Relaxed structures: LaZnGa3

The outermost plane of Ga on both faces of a (100) film of LaZnGa3 was replaced by Al, In or Tl. The film has 20 atoms in its cell. They relaxed, at the in-plane lattice that an earlier step gave it.

A (100) film of LaZnGa3, about 9 Å thick, relaxed in PBEsol (VASP):
20
Lattice="4.3 0 0 0 10.5129 0 0 0 19.4505" pbc="T T F"
Ga 0 7.783 6.221
Ga 2.15 1.264 6.3
Zn 0 2.664 6.396
Ga 2.15 9.139 6.519
La 2.15 5.413 6.577
Ga 2.15 2.561 8.557
Ga 0 4.065 8.553
Ga 0 6.59 8.615
La 0 10.425 8.613
Zn 2.15 7.916 8.772
Zn 0 2.66 10.679
Ga 2.15 1.333 10.836
La 2.15 5.169 10.837
Ga 0 7.817 10.893
Ga 2.15 9.322 10.897
La 0 0.157 12.874
Ga 0 3.883 12.932
Zn 2.15 7.92 13.055
Ga 2.15 2.526 13.23
Ga 0 6.521 13.15

A (100) film of LaZnGa3, about 9 Å thick, with Al for the outermost Ga, relaxed in PBEsol (VASP):
20
Lattice="4.3 0 0 0 10.5129 0 0 0 20.0709" pbc="T T F"
Al 2.15 1.335 6.598
Al 0 7.829 6.637
Zn 0 2.734 6.713
Ga 2.15 9.238 6.786
La 2.15 5.262 6.897
Ga 2.15 2.535 8.908
Ga 0 4.005 8.949
Ga 0 6.514 8.92
La 0 10.473 8.93
Zn 2.15 7.896 8.952
Zn 0 2.64 11.119
La 2.15 5.216 11.141
Ga 2.15 9.261 11.122
Ga 2.15 1.257 11.151
Ga 0 7.792 11.163
La 0 0.005 13.174
Ga 0 3.982 13.285
Al 2.15 2.573 13.434
Zn 2.15 7.991 13.357
Al 0 6.591 13.473

A (100) film of LaZnGa3, about 9 Å thick, with In for the outermost Ga, relaxed in PBEsol (VASP):
20
Lattice="4.3 0 0 0 10.5129 0 0 0 20.0709" pbc="T T F"
In 0 7.712 6.296
In 2.15 1.351 6.369
Zn 0 2.869 6.709
Ga 2.15 9.204 6.82
La 2.15 5.244 6.907
Ga 2.15 2.555 8.924
Ga 0 6.542 8.917
La 0 10.435 8.913
Ga 0 4.032 8.966
Zn 2.15 7.876 8.977
Zn 0 2.62 11.094
Ga 0 7.812 11.147
Ga 2.15 9.289 11.105
Ga 2.15 1.285 11.154
La 2.15 5.179 11.158
La 0 10.501 13.164
Ga 0 3.948 13.251
Zn 2.15 8.125 13.362
In 0 6.608 13.702
In 2.15 2.455 13.775

A (100) film of LaZnGa3, about 9 Å thick, with Tl for the outermost Ga, relaxed in PBEsol (VASP):
20
Lattice="4.3 0 0 0 10.5129 0 0 0 20.0709" pbc="T T F"
Tl 2.15 1.334 6.141
Tl 0 7.661 6.182
Zn 0 2.85 6.819
Ga 2.15 9.185 6.846
La 2.15 5.264 6.938
Ga 2.15 2.56 8.849
La 0 10.407 8.91
Ga 0 4.092 8.996
Ga 0 6.592 8.957
Zn 2.15 7.876 9.01
Ga 2.15 1.336 11.114
Zn 0 2.619 11.061
Ga 2.15 9.349 11.075
La 2.15 5.151 11.161
Ga 0 7.816 11.222
La 0 0.008 13.133
Ga 0 3.928 13.225
Zn 2.15 8.106 13.252
Tl 2.15 2.405 13.889
Tl 0 6.591 13.93
